Relaxed structures: MgO

The crystal structure of MgO was changed from rocksalt to R-3m or P63/mmc. The composition was held, and the atoms and the lattice relaxed within each structure's symmetry.

MgO (R-3m), relaxed in PBE (VASP):
{"group": "R-3m", "cell": {"a": 2.991, "c": 59.827}, "sites": [["Mg", "3a", 0, 0, 0], ["Mg", "3b", 0, 0, 0.5], ["Mg", "6c", 0, 0, 0.0846], ["Mg", "6c", 0, 0, 0.2077], ["Mg", "6c", 0, 0, 0.3756], ["O", "6c", 0, 0, 0.1461], ["O", "6c", 0, 0, 0.2692], ["O", "6c", 0, 0, 0.3129], ["O", "6c", 0, 0, 0.4384]]}
